Ba2CdHgO4 (Pmn21)

This crystal was built from Ba2CdHgS4 (Pmn21; itself made from BaCdO2 by substitution) by replacing S by O.

How was it computed?
The geometry is from PBEsol (VASP, 520 eV cutoff) under symmetry constraints. Single-point runs followed with the hybrid HSE06@PBE (GPAW). Values from the machine-learned potential MACE-MPA-0 follow a separate relaxation.

Computing times, on virtual CPUs of a shared server
Method | k-points | One run
PBEsol (VASP) | 7×4×2 | not given
TPSS (VASP) | 7×4×2 | not given
HSE06@PBE (GPAW) | 4×2×1 | 3.1 min on 6 CPUs
MACE-MPA-0 | n/a | under 1 s on 1 CPU
One run is the wall time to compute the 16-atom cell from scratch, at fixed geometry with those k-points, plus any analysis of its bands, orbitals and charges, which differs between methods.

A machine-learned potential finds that this structure, once disturbed, distorts and gains at least 38 meV per atom. Spin-orbit coupling is left out of the properties listed below, though the crystal holds Hg. In PBEsol, the valence edge lies off the points of symmetry and was only roughly located, which at times puts the hole mass 10% or more off.

Where are the atoms?
Orthorhombic, Pmn21 (No. 31), with a = 3.639 Å, b = 6.220 Å, c = 12.184 Å
O 2a (0, 0.019, 0.9864), 2a (0, 0.505, 0.5228), 2a (0, 0.619, 0.2546), 2a (0, 0.131, 0.2403)
Cd 2a (0, 0.358, 0.1032)
Ba 2a (0, 0.133, 0.6441), 2a (0, 0.641, 0.8563)
Hg 2a (0, 0.850, 0.3923)

What is known of its stability?
At 0 K, MACE-MPA-0 finds no imaginary vibration in a supercell of 64 atoms.

What does the calculation predict?
Band gap (eV): PBEsol gives 0.62, HSE06@PBE gives 1.74
Formation energy (eV/atom): PBEsol gives −1.705, MACE-MPA-0 gives −1.747
Volume per atom (Å³): PBEsol gives 17.24, MACE-MPA-0 gives 18.32
Bulk modulus (GPa): MACE-MPA-0 gives 54
Harmonic-mean electron mass (m_e): PBEsol gives 0.300
Harmonic-mean hole mass (m_e): PBEsol gives 1.85

In PBEsol the gap is indirect; the valence edge is mainly O p.